Crystal record: Co3Ag3Sb2 (P4mm)

This crystal was derived from Co3Au3Sb2 (P4mm; itself made from Ni3Fe by substitution) by replacing Au by Ag.

The DFT code relaxed the cell in PBEsol, with the DFT code's soft PAW datasets, plane waves to 420 eV, Gaussian smearing of 0.1 eV. That geometry also served for r2SCAN. A copy was also relaxed with the machine-learned potential PET-OMat-S.

Computing times, on virtual CPUs of a shared Intel Xeon (Granite Rapids) server
Method | k-points | One run
PBEsol | 9×9×4 | 2 min on 4 CPUs
r2SCAN | 9×9×4 | 4.8 min on 2 CPUs
PET-OMat-S | n/a | under 1 s on 1 CPU
One run is the wall time to compute the 8-atom cell from scratch, at fixed geometry with those k-points, plus any analysis of its bands, orbitals and charges, which differs between methods.

The density of states is a broadened average over interpolated bands, and can be 20% or more from the value at the Fermi level itself. Bulk Co3Ag3Sb2 was computed with parallel spins. At its relaxed geometry under PBEsol, the lower of two antiparallel starts ends within 15 meV per magnetic atom, so the true order is left open.

Property | PBEsol | PET-OMat-S | r2SCAN
Formation energy (eV/atom) | 0.161 | 0.170 | n/a
Spin moment per atom (μB) | 0.47 | n/a | 0.59
Volume per atom (Å³) | 15.60 | 16.74 | n/a
Bulk modulus (GPa) | n/a | 74 | n/a
Density of states at E_F (states/eV per atom) | 0.98 | n/a | 0.53

It has no band gap in PBEsol, and the states at the Fermi level are mainly Co d.

At 0 K, PET-OMat-S finds a vibration that is very soft or unstable. In PBEsol it is unstable against its elements.

The crystal is tetragonal (P4mm). Its primitive cell in fractional coordinates:
a, b, c = 3.956, 3.956, 7.976 Å; α, β, γ = 90°, 90°, 90°
Co 0.5 0.5 0.048
Co 0.5 0 0.2356
Co 0 0.5 0.2356
Sb 0 0 0.0275
Sb 0 0 0.4487
Ag 0.5 0.5 0.4866
Ag 0.5 0 0.759
Ag 0 0.5 0.759